Relaxed structures: Sr2RuSnO6

In Sr2RuSnO6, every Sr atom was replaced by Ca, Ba or Pb. Each began in the structure of Sr2RuSnO6, and the atoms and the lattice relaxed within its symmetry.

Ba2RuSnO6 (I4/mmm), held on the lattice of Sr2RuSnO6, spin-polarized, relaxed in PBE (VASP):
{"group": "I4/mmm", "cell": {"a": 5.676, "c": 8.195}, "sites": [["Ba", "4d", 0, 0.5, 0.25], ["O", "4e", 0, 0, 0.2468], ["O", "8h", 0.2468, 0.2468, 0], ["Ru", "2a", 0, 0, 0], ["Sn", "2b", 0, 0, 0.5]]}
